Relaxed structures: SrS

In SrS, a fraction x of the S atoms was replaced by Se. Every composition used one cell of 8 atoms with 4 of these sites, and the atoms and the lattice relaxed.

Sr2SeS (P4/mmm), relaxed in PBEsol (VASP):
{"group": "P4/mmm", "cell": {"a": 4.309, "c": 6.095}, "sites": [["S", "1c", 0.5, 0.5, 0], ["Se", "1b", 0, 0, 0.5], ["Sr", "1a", 0, 0, 0], ["Sr", "1d", 0.5, 0.5, 0.5]]}
